Monoclinic Co3PdNi2 from first principles

This crystal was built from Co3PtNi2 (P2/m; itself made from Ni by substitution) by replacing Pt by Pd.

Structure relaxed by r2SCAN in our DFT code. Also run on that structure: optB88-vdW+SOC (VASP). Relaxed separately: the hybrid HSE06 (our DFT code) and PBEsol (our DFT code).

Computing times, on virtual CPUs of a shared AMD EPYC server
Method | k-points | One run
r2SCAN (our DFT code) | 9×15×6 | 2 min on 2 CPUs
PBEsol (our DFT code) | 9×15×6 | 1.9 min on 1 CPU
optB88-vdW+SOC (VASP) | 9×15×6 | not given
r2SCAN+rVV10 (our DFT code) | 9×15×6 | 64 s on 2 CPUs
HSE06 (our DFT code) | 7×12×5 | 87 s on 8 CPUs
PBEsol+DMFT (w2dynamics) | 16×10×6 | not given
One run is the wall time to compute the 6-atom cell from scratch, at fixed geometry with those k-points, plus any analysis of its bands, orbitals and charges, which differs between methods. DMFT's k-points and times are for primitive cells, which can have fewer atoms, and one run covers its bands and all the iterations of its loop.

r2SCAN tends to overstate a metal's moments. HSE06 tends to make a metal's bands too wide and its moments too large, so a GGA is often nearer to measurement. The density of states is a broadened average over interpolated bands, and can be 20% or more from the value at the Fermi level itself. Bulk Co3PdNi2 was computed with parallel spins. At its relaxed geometry under PBEsol, the lower of two antiparallel starts ends about 60 meV per magnetic atom higher, and no other order was tried.

The crystal is monoclinic, P2/m (No. 10), with a = 4.459 Å, b = 2.514 Å, c = 6.174 Å, β = 92.1°. Its sites are Co 2n (0.670, 1/2, 0.155), 1f (0, 1/2, 1/2); Ni 2m (0.158, 0, 0.163); Pd 1g (1/2, 0, 1/2).

Property | Method and value
Formation energy (eV/atom) | r2SCAN gives 0.032, HSE06 gives −0.231, PBEsol gives 0.067
Spin moment per atom (μB) | r2SCAN gives 1.26, HSE06 gives 1.41, PBEsol gives 1.15, optB88-vdW+SOC gives 1.12
Volume per atom (Å³) | r2SCAN gives 11.53, HSE06 gives 12.58, PBEsol gives 11.23
Bulk modulus (GPa) | r2SCAN gives 209, PBEsol gives 226
Density of states at E_F (states/eV per atom) | r2SCAN gives 0.71, HSE06 gives 0.32, PBEsol gives 1.14, optB88-vdW+SOC gives 1.15
Shear modulus (GPa) | r2SCAN gives 67, PBEsol gives 111

It has no band gap in r2SCAN, and the states at the Fermi level are mainly Co d and Ni d. It has none in HSE06 either. Dynamical mean-field theory (PBEsol+DMFT in w2dynamics; U = 7.3 eV and J = 0.88 eV on Co d; U = 8.5 eV and J = 0.93 eV on Ni d; U = 5.1 eV and J = 0.7 eV on Pd d) describes the paramagnet at 600 K. Such results depend on U and J. The paramagnet is a metal whose quasiparticles are damped, so its mass enhancement is rough. It has a mass enhancement of 3.3 and unscreened d moments of up to 1.4 μB.

At 0 K, PBEsol finds no imaginary vibration at the zone centre. In r2SCAN it is unstable against its elements.